Relaxed structures: Nb3Au2

Biaxial strain was applied to Nb3Au2 in the (001) plane. Positive strain is tensile. The atoms and the rest of the lattice relaxed, so that the only stress is the imposed one.

Nb3Au2 (I4/mmm), relaxed in r2SCAN (VASP):
{"group": "I4/mmm", "cell": {"a": 3.4, "c": 15.284}, "sites": [["Au", "4e", 0, 0, 0.1992], ["Nb", "2a", 0, 0, 0], ["Nb", "4e", 0, 0, 0.3998]]}

Nb3Au2 (I4/mmm), -1% biaxial strain in the (001) plane, relaxed in r2SCAN (VASP):
{"group": "I4/mmm", "cell": {"a": 3.366, "c": 15.441}, "sites": [["Au", "4e", 0, 0, 0.1988], ["Nb", "2a", 0, 0, 0], ["Nb", "4e", 0, 0, 0.4004]]}

Nb3Au2 (I4/mmm), -1% biaxial strain in the (001) plane, relaxed in PBEsol (Quantum ESPRESSO):
{"group": "I4/mmm", "cell": {"a": 3.342, "c": 15.297}, "sites": [["Au", "4e", 0, 0, 0.1994], ["Nb", "2a", 0, 0, 0], ["Nb", "4e", 0, 0, 0.4002]]}

Nb3Au2 (I4/mmm), -0.5% biaxial strain in the (001) plane, relaxed in r2SCAN (VASP):
{"group": "I4/mmm", "cell": {"a": 3.383, "c": 15.36}, "sites": [["Au", "4e", 0, 0, 0.199], ["Nb", "2a", 0, 0, 0], ["Nb", "4e", 0, 0, 0.4001]]}

Nb3Au2 (I4/mmm), -0.5% biaxial strain in the (001) plane, relaxed in PBEsol (Quantum ESPRESSO):
{"group": "I4/mmm", "cell": {"a": 3.358, "c": 15.217}, "sites": [["Au", "4e", 0, 0, 0.1996], ["Nb", "2a", 0, 0, 0], ["Nb", "4e", 0, 0, 0.3999]]}

Nb3Au2 (I4/mmm), +0.5% biaxial strain in the (001) plane, relaxed in r2SCAN (VASP):
{"group": "I4/mmm", "cell": {"a": 3.417, "c": 15.211}, "sites": [["Au", "4e", 0, 0, 0.1994], ["Nb", "2a", 0, 0, 0], ["Nb", "4e", 0, 0, 0.3996]]}

Nb3Au2 (I4/mmm), +0.5% biaxial strain in the (001) plane, relaxed in PBEsol (Quantum ESPRESSO):
{"group": "I4/mmm", "cell": {"a": 3.392, "c": 15.07}, "sites": [["Au", "4e", 0, 0, 0.1999], ["Nb", "2a", 0, 0, 0], ["Nb", "4e", 0, 0, 0.3994]]}

Nb3Au2 (I4/mmm), +1% biaxial strain in the (001) plane, relaxed in r2SCAN (VASP):
{"group": "I4/mmm", "cell": {"a": 3.434, "c": 15.142}, "sites": [["Au", "4e", 0, 0, 0.1996], ["Nb", "2a", 0, 0, 0], ["Nb", "4e", 0, 0, 0.3994]]}

Nb3Au2 (I4/mmm), +1% biaxial strain in the (001) plane, relaxed in PBEsol (Quantum ESPRESSO):
{"group": "I4/mmm", "cell": {"a": 3.409, "c": 15.003}, "sites": [["Au", "4e", 0, 0, 0.2001], ["Nb", "2a", 0, 0, 0], ["Nb", "4e", 0, 0, 0.3992]]}

Nb3Au2 (I4/mmm), +1% biaxial strain in the (001) plane, other dimensions held, relaxed in r2SCAN (VASP):
{"group": "I4/mmm", "cell": {"a": 3.434, "c": 15.284}, "sites": [["Au", "4e", 0, 0, 0.1992], ["Nb", "2a", 0, 0, 0], ["Nb", "4e", 0, 0, 0.3996]]}

Nb3Au2 (I4/mmm), +1% biaxial strain in the (001) plane, other dimensions held, relaxed in PBEsol (Quantum ESPRESSO):
{"group": "I4/mmm", "cell": {"a": 3.409, "c": 15.141}, "sites": [["Au", "4e", 0, 0, 0.1998], ["Nb", "2a", 0, 0, 0], ["Nb", "4e", 0, 0, 0.3994]]}
